FeSiAs (F-43m)

FeSiAs was built from NiSiAs (F-43m; itself made from NiSi2 by substitution) by replacing Ni by Fe.

Method
GPAW relaxed the cell in PBEsol, with GPAW's PBE PAW data sets, plane waves to 600 eV, Gaussian smearing of 0.1 eV. A copy was also relaxed with the machine-learned potential MACE-MPA-0, r2SCAN (VASP) and LDA (VASP).

Computing times, on virtual CPUs of a shared server
Method | k-points | One run
PBEsol (GPAW) | 11×11×11 | 26 s on 2 CPUs
LDA (VASP) | 11×11×11 | not given
r2SCAN (VASP) | 11×11×11 | not given
MACE-MPA-0 | n/a | under 1 s on 1 CPU
One run is the wall time to compute the 3-atom cell from scratch, at fixed geometry with those k-points, plus any analysis of its bands, orbitals and charges, which differs between methods.

The density of states is a broadened average over interpolated bands, and can be 20% or more from the value at the Fermi level itself. PBEsol: This metal's shear constants change too much with the k-mesh or smearing to give. The properties listed below are for a state with no moment on Fe. The Fermi velocity is from interpolated bands, which at times puts it 10 to 20% too low.

Structure
The crystal is cubic (F-43m). Its primitive cell in extended XYZ format, in Å:
3
Lattice="0 2.7533 2.7533 2.7533 0 2.7533 2.7533 2.7533 0" pbc="T T T"
Si 1.377 1.377 1.377
Fe 0 0 0
As 4.13 4.13 4.13

Properties
Property | PBEsol | MACE-MPA-0 | r2SCAN | LDA
Formation energy (eV/atom) | −0.157 | −0.086 | n/a | −0.238
Volume per atom (Å³) | 13.92 | 14.02 | 13.82 | 13.55
Bulk modulus (GPa) | 156 | 110 | n/a | 163
Density of states at E_F (states/eV per atom) | 0.72 | n/a | 0.63 | 0.68
Highest phonon at Γ (cm⁻¹) | 287 | 191 | n/a | 293
Mean Fermi velocity (10⁵ m/s) | 3.7 | n/a | 4.2 | 3.9

It has no band gap in PBEsol, and the states at the Fermi level are mainly Fe d.

Stability
At 0 K, PBEsol finds no imaginary vibration at the zone centre.